CuMnSe2O6 (P21/c)

The starting structure is Materials Project mp-1221686.

VASP relaxed the atoms and the lattice in PBE+U, with PBE PAW potentials (O, Mn_pv, Cu, Se), a 520 eV cutoff, Gaussian smearing of 0.05 eV, U = 3.9 eV on Mn d and 5×4×3 k-points along the computed cell's own vectors. r2SCAN was run once at that geometry, with no U, from the same starting spins. The spins are collinear and spin–orbit coupling is left out, so no moment has an orbital part. An atom's moment is the part within a sphere round it, so the atoms' moments needn't add up to the cell's. In a test, such moments on V to Ni lay typically 0.2 to 0.4 μB from measured ordered moments. In a test, a search of spin orders like the one below ended with antiparallel spins for three in four known antiferromagnets, and with parallel ones for seven in eight ferromagnets.

Computing times, on virtual CPUs of a shared Intel Xeon server
Method | k-points | Work | Runs | Total CPU time
PBE+U (VASP) | 5×4×3 | 1 cell of 20 atoms, relaxed | 8 | 2.3 h
r2SCAN (VASP) | 5×4×3 | 1 cell of 20 atoms, fixed geometry | 1 | 34 min
A total includes any relaxation, mostly from another method's geometry, and further runs for band edges, spin states, other properties or references, whose cells and meshes can differ.

The PBE+U formation energy is against the pure elements, each relaxed by the same method but with no U on Mn. It includes the fitted corrections of Wang et al. (2021) that the Materials Project uses: −0.687 eV for each O and −1.668 eV for each Mn. In a test on known compounds, such values lay typically 0.05 eV per atom from measured enthalpies, and over 0.18 in one case of ten. It doesn't show whether the crystal is stable against other compounds.

The crystal is monoclinic, P21/c (No. 14), with a = 5.318 Å, b = 6.163 Å, c = 9.127 Å, β = 123.0°. These and the sites are of the conventional cell, and the computed one has 20 atoms.

Element | Site | Position | Spin moment in PBE+U (μB) | Spin moment in r2SCAN (μB)
O | 4e | 0.0326, 0.1931, 0.4221 | 0.00 | 0.02
O | 4e | 0.6854, 0.1943, 0.0752 | −0.06 | −0.04
O | 4e | 0.4339, 0.0728, 0.2620 | −0.06 | −0.04
Mn | 2a | 0, 0, 0 | 4.59 | 4.49
Cu | 2d | 1/2, 0, 1/2 | −0.57 | −0.62
Se | 4e | 0.2426, 0.5357, 0.2458 | 0.00 | 0.01

Net spin moment of the 20-atom cell: PBE+U gives 8.00 μB, r2SCAN gives 8.00 μB
Formation energy: PBE+U gives −1.329 eV/atom
Volume: PBE+U gives 12.55 Å³ per atom

In PBE+U the state given has antiparallel spins that don't cancel, and a gap at the computed k-points. Its spins started with sizes of 5 μB on Mn and 1 μB on Cu. The crystal was first relaxed from a start with parallel spins, and two other patterns of signs were then tried at that geometry. The lower lay 25 meV per atom of Cu or Mn below the first state, so it was relaxed in its turn and is the one given. The first had parallel spins, with a net moment of 12.00 μB for this cell. An order that wasn't tried may lie lower. The relaxation kept the symmetry of the atoms and their starting spins. Any distortions of under 0.02 Å were then averaged out.